VZn2 (P6/mmm)

VZn2 was built from VCu2 (P6/mmm) by replacing Cu by Zn.

Our DFT code relaxed the cell in r2SCAN, with our DFT code's soft PAW datasets, plane waves to 500 eV, Gaussian smearing of 0.1 eV. A copy was also relaxed with PBEsol (our DFT code).

Computing times, on virtual CPUs of a shared AMD EPYC server
Method | k-points | One run
r2SCAN (our DFT code) | 11×11×16 | 26 s on 1 CPU
PBEsol (our DFT code) | 11×11×16 | 19 s on 1 CPU
v2-sregTM (VASP) | 11×11×16 | not given
MS2 (GPAW) | 11×11×16 | not given
HSE06 (our DFT code) | 9×9×13 | 53 s on 4 CPUs
RPA@r2SCAN (VASP) | n/a | not given
PBEsol+DMFT (w2dynamics) | 22×18×18 | not given
One run is the wall time to compute the 3-atom cell from scratch, at fixed geometry with those k-points, plus any analysis of its bands, orbitals and charges, which differs between methods. The RPA's time for a cell covers about twenty starts of its program, on the primitive cell and several k-meshes, which count as one run. DMFT's k-points and times are for primitive cells, which can have fewer atoms, and one run covers its bands and all the iterations of its loop.

The properties listed below are for a state without spin. A further run found that under PBEsol a magnetic state lies lower, so the missing moment comes from the set-up and isn't that functional's prediction. Bulk VZn2 was computed without spin, since parallel spins gain little or nothing in it. At its relaxed geometry under PBEsol, an antiparallel start keeps its moments and ends about 70 meV per magnetic atom lower, so the moment, gap and stability given are not the ground state's. The plasma energy is the unscreened one, from the bands' slopes on the Fermi surface, which was sampled on a fine grid of its own, and not on the k-mesh. It is not the plasmon's energy, which is shifted by transitions between bands. Among metals that have been measured, Drude fits to optical data mostly come within 10% of such values for simple and noble metals. They are up to about 40% lower for transition metals and their compounds, and lower still for strongly correlated ones. The mean over directions is a root mean square, and can be far from the value in any one direction: here the values in the basal plane and along c differ by a factor of up to 2.4. The product ρλ of resistivity and mean free path follows from the Fermi surface alone, which was sampled on a fine grid of its own, and not on the k-mesh. It assumes one mean free path λ for all electrons, and gives neither ρ nor λ by itself. The smaller it is, the less resistivity a thin film's or wire's surfaces add. As a guide to real films it is rough: among metals that have been measured, fits to resistivity against thickness match it for some, and are larger for most, at times tenfold. The mean over directions is a harmonic one, and can be far from the value in any one direction: here the values in the basal plane and along c differ by a factor of up to 5.2.

Property | r2SCAN | PBEsol
Formation energy (eV/atom) | 0.057 | 0.074
Volume per atom (Å³) | 13.63 | 13.44
Drude plasma energy (mean over directions), in eV | 2.81 | 2.74
Resistivity times mean free path, ρλ (mean over directions), in 10⁻¹⁶ Ω m² | 19.4 | 19.2

It has no band gap in r2SCAN, and the states at the Fermi level are mainly V d. It has none in HSE06 either. The machine-learned potential SevenNet-0 has no result, as it relaxes the crystal to another structure. Dynamical mean-field theory (PBEsol+DMFT in w2dynamics; U = 4.9 eV and J = 0.64 eV on V d) describes the paramagnet at 600 K. Such results depend on U and J. The paramagnet is a bad metal, in which d electrons of V scatter too strongly to form quasiparticles, so it has no mass enhancement. It has unscreened d moments of up to 2.3 μB.

At 0 K, PBEsol finds an imaginary vibration in a supercell of 288 atoms, which may only come from too few k-points. In r2SCAN it is unstable against its elements, as long as it has no moment. The RPA's numerical error is about 5 meV per atom in a crystal with a clear gap and 15 in one without, or at times three times that, so it doesn't resolve smaller differences. In RPA@r2SCAN (VASP), at the r2SCAN geometry, this crystal's formation energy from the elements is 0.040 eV/atom.

data_VZn2
_symmetry_space_group_name_H-M 'P6/mmm'
_symmetry_Int_Tables_number 191
_cell_length_a 4.146
_cell_length_b 4.146
_cell_length_c 2.748
_cell_angle_alpha 90
_cell_angle_beta 90
_cell_angle_gamma 120
loop_
_atom_site_label
_atom_site_fract_x
_atom_site_fract_y
_atom_site_fract_z
V1 0 0 0
Zn1 0.3333 0.6667 0.5